Computed properties of Cs2FeSe2O6 (R-3m)

This crystal was modelled from K2FeSe2O6 (R-3m; itself made from K2MnSe2O6 by substitution) by replacing K by Cs.

How was it computed?
We optimised the atoms and lattice with plane-wave PBEsol in our DFT code, keeping the symmetry. We then ran the hybrid HSE06 (VASP) on the result. For comparison we relaxed it with the machine-learned potential MACE-MPA-0 and r2SCAN (our DFT code).

Computing times, on virtual CPUs of a shared AMD EPYC server
Method | k-points | One run
PBEsol (our DFT code) | 7×7×7 | 84 s on 1 CPU
r2SCAN (our DFT code) | 7×7×7 | 69 s on 1 CPU
OFR2 (VASP) | 7×7×7 | not given
HSE06 (VASP) | 6×6×6 | not given
B3LYP (VASP) | 3×3×3 | not given
MACE-MPA-0 | n/a | under 1 s on 1 CPU
PBEsol+DMFT (w2dynamics) | 8×8×8 | not given
One run is the wall time to compute the 11-atom cell from scratch, at fixed geometry with those k-points, plus any analysis of its bands, orbitals and charges, which differs between methods. HSE06 (VASP) takes its exact exchange from every second k-point along each axis. Semilocal runs correct the energies, forces and stresses of B3LYP (VASP) for a coarse k-mesh, and a single run's time leaves them out. DMFT's k-points and times are for primitive cells, which can have fewer atoms, and one run covers its bands and all the iterations of its loop.

Bulk Cs2FeSe2O6 was computed with parallel spins. At its relaxed geometry under PBEsol, the lower of two antiparallel starts ends within 15 meV per magnetic atom, so the true order is left open.

Where are the atoms?
The crystal is trigonal, R-3m (No. 166, hexagonal axes), with a = 5.644 Å, c = 20.503 Å. Its sites are O 18h (0.1602, 0.3204, 0.1015); Cs 6c (0, 0, 0.3018); Fe 3b (0, 0, 1/2); Se 6c (0, 0, 0.1369). Fe has 6 O at 2.16 Å.

What is known of its stability?
At 0 K, PBEsol finds no imaginary vibration at the zone centre, though r2SCAN finds it unstable, with imaginary vibration at the zone centre (down to 591i cm⁻¹).

What does the calculation predict?
Band gap (eV): PBEsol gives 0.15, HSE06 gives 3.56, r2SCAN gives 0.98
Formation energy (eV/atom): PBEsol gives −1.222, r2SCAN gives −1.350
Spin moment per atom (μB): PBEsol gives 0.36, HSE06 gives 0.36, r2SCAN gives 0.36
Volume per atom (Å³): PBEsol gives 17.14, MACE-MPA-0 gives 18.93, r2SCAN gives 17.64
Bulk modulus (GPa): PBEsol gives 47, MACE-MPA-0 gives 31
Shear modulus (GPa): PBEsol gives 20, MACE-MPA-0 gives 11

The PBEsol gap is so narrow that the bands may be crossed or inverted. Dynamical mean-field theory (PBEsol+DMFT in w2dynamics; U = 7.2 eV and J = 0.82 eV on Fe d; a static U of 8 eV on O p and 3 eV on Se p) describes the paramagnet at 600 K. Such results depend on U and J, and a gap is typically 0.6 eV off. The paramagnet is an insulator, whose states are 94% Fe d just below the gap and 0% just above. It has a gap of about 3.0 eV and unscreened d moments of up to 3.9 μB.